Monoclinic NiCr2P2O10 from first principles

The starting structure is that of NiV2P2O10 (P21/c), with V replaced by Cr.

Method
VASP relaxed the atoms and the lattice in PBE+U, with PBE PAW potentials (O, P, Cr_pv, Ni_pv), a 520 eV cutoff, Gaussian smearing of 0.05 eV, U = 3.7 eV on Cr d, U = 6.2 eV on Ni d and 4×3×3 k-points along the computed cell's own vectors. r2SCAN was run once at that geometry, with no U, from the same starting spins. Its potential for Cr has the 3p shell in the core. The spins are collinear and spin–orbit coupling is left out, so no moment has an orbital part. An atom's moment is the part within a sphere round it, so the atoms' moments needn't add up to the cell's. In a test, such moments on V to Ni lay typically 0.2 to 0.4 μB from measured ordered moments. In a test, a search of spin orders like the one below ended with antiparallel spins for three in four known antiferromagnets, and with parallel ones for seven in eight ferromagnets.

Computing times, on virtual CPUs of a shared server
Method | k-points | Work | Runs | Total CPU time
PBE+U (VASP) | 4×3×3 | 1 cell of 30 atoms, relaxed | 16 | 13 h
r2SCAN (VASP) | 4×3×3 | 1 cell of 30 atoms, fixed geometry | 1 | 90 min
A total includes any relaxation, mostly from another method's geometry, and further runs for band edges, spin states, other properties or references, whose cells and meshes can differ.

The PBE+U formation energy is against the pure elements, each relaxed by the same method but with no U on Cr or Ni. It includes the fitted corrections of Wang et al. (2021) that the Materials Project uses: −0.687 eV for each O, −1.999 eV for each Cr and −2.541 eV for each Ni. In a test on known compounds, such values lay typically 0.05 eV per atom from measured enthalpies, and over 0.18 in one case of ten. It doesn't show whether the crystal is stable against other compounds.

Structure
The crystal is monoclinic (P21/c). Its 30-atom cell in extended XYZ format, in Å:
30
Lattice="6.3546 0 0.0006 0 7.5061 0 -0.0159 0 7.1427" pbc="T T T"
O 4.911 0.039 1.479
O 1.417 5.014 4.339
O 5.961 5.612 2.701
O 0.377 1.894 4.442
O 5.953 5.647 6.272
O 1.435 3.792 2.093
O 1.427 7.467 5.665
O 3.51 5.57 6.156
O 1.624 0.108 3.127
O 3.518 5.689 2.585
O 1.616 3.645 6.699
O 4.715 7.398 4.016
O 4.922 2.492 2.804
O 2.829 1.936 0.987
O 1.425 6.245 0.768
O 4.914 1.261 6.375
O 4.723 3.861 0.445
O 0.385 1.859 0.871
O 4.903 3.714 5.05
O 2.821 1.817 4.558
P 4.751 4.658 6.28
P 4.758 6.601 2.708
P 1.58 0.905 4.435
P 1.588 2.848 0.864
Cr 4.708 2.051 1.08
Cr 1.639 5.804 2.492
Cr 1.631 5.455 6.063
Cr 4.7 1.702 4.652
Ni 0 0 0
Ni -0.008 3.753 3.571

Spin moments in μB, in the same order of atoms:
PBE+U: −0.04 −0.30 −0.06 −0.06 −0.06 −0.04 −0.04 −0.04 0.00 −0.04 0.00 0.00 −0.30 −0.04 −0.30 −0.30 0.00 −0.06 −0.04 −0.04 0.00 0.00 0.00 0.00 2.34 2.34 2.34 2.34 −1.80 −1.80
r2SCAN: −0.04 −0.34 −0.06 −0.06 −0.06 −0.04 −0.04 −0.01 0.02 −0.01 0.02 0.02 −0.34 −0.01 −0.34 −0.34 0.02 −0.06 −0.04 −0.01 0.01 0.01 0.01 0.01 2.28 2.28 2.28 2.28 −1.73 −1.73

Results
Net spin moment of the 30-atom cell: PBE+U gives 4.00 μB, r2SCAN gives 4.00 μB
Formation energy: PBE+U gives −2.256 eV/atom
Volume: PBE+U gives 11.36 Å³ per atom

In PBE+U the state given has antiparallel spins that don't cancel, and a gap at the computed k-points. Its spins started with sizes of 4 μB on Cr and 1 μB on Ni. The crystal was first relaxed from a start with parallel spins, and two other patterns of signs were then tried at that geometry. The lower lay 14 meV per atom of Cr or Ni below the first state, so it was relaxed in its turn and is the one given. The first had parallel spins, with a net moment of 12.00 μB for this cell. An order that wasn't tried may lie lower. The relaxation kept the symmetry of the atoms and their starting spins. Any distortions of under 0.02 Å were then averaged out.